TaRu4Al3 (P4/mmm)

This crystal was derived from MoRu4Al3 (P4/mmm) by replacing Mo by Ta.

How was it computed?
The geometry is from r2SCAN (our DFT code, 500 eV cutoff) under symmetry constraints. Values from the hybrid HSE06 (our DFT code), PBEsol (our DFT code) and the machine-learned potential PET-OMAD-S follow a separate relaxation.

Computing times, on virtual CPUs of a shared AMD EPYC server
Method | k-points | One run
r2SCAN (our DFT code) | 8×8×6 | 46 s on 1 CPU
r2SCAN (VASP) | 8×8×6 | not given
PBEsol (our DFT code) | 8×8×6 | 30 s on 1 CPU
LAK (VASP) | 8×8×6 | not given
OFR2 (VASP) | 8×8×6 | not given
HSE06 (our DFT code) | 7×7×5 | 61 s on 4 CPUs
HISS (our DFT code) | 7×7×5 | 64 s on 4 CPUs
PET-OMAD-S | n/a | under 1 s on 1 CPU
One run is the wall time to compute the 8-atom cell from scratch, at fixed geometry with those k-points, plus any analysis of its bands, orbitals and charges, which differs between methods.

HSE06 tends to make a metal's bands too wide and its moments too large, so a GGA is often nearer to measurement. The density of states is a broadened average over interpolated bands, and can be 20% or more from the value at the Fermi level itself.

Where are the atoms?
data_TaRu4Al3
_symmetry_space_group_name_H-M 'P4/mmm'
_symmetry_Int_Tables_number 123
_cell_length_a 4.288
_cell_length_b 4.288
_cell_length_c 6.043
_cell_angle_alpha 90
_cell_angle_beta 90
_cell_angle_gamma 90
loop_
_atom_site_label
_atom_site_fract_x
_atom_site_fract_y
_atom_site_fract_z
Al1 0 0 0.5
Al2 0.5 0.5 0
Al3 0.5 0.5 0.5
Ta1 0 0 0
Ru1 0 0.5 0.2555

What does the calculation predict?
Property | r2SCAN | HSE06 | PBEsol | PET-OMAD-S
Formation energy (eV/atom) | −0.787 | −0.935 | −0.689 | −0.690
Volume per atom (Å³) | 13.89 | 13.75 | 13.77 | 13.72
Bulk modulus (GPa) | 238 | 245 | 238 | 217
Density of states at E_F (states/eV per atom) | 0.49 | 0.31 | 0.53 | n/a
Shear modulus (GPa) | 126 | 134 | 122 | 108
Debye temperature from elasticity (K) | 491 | 504 | 483 | 454
Highest phonon at Γ (cm⁻¹) | n/a | 363 | 352 | 341

It has no band gap in r2SCAN, and the states at the Fermi level are mainly Ru d. It has none in HSE06 or HISS either.

What is known of its stability?
At 0 K, PBEsol finds no imaginary vibration at the zone centre.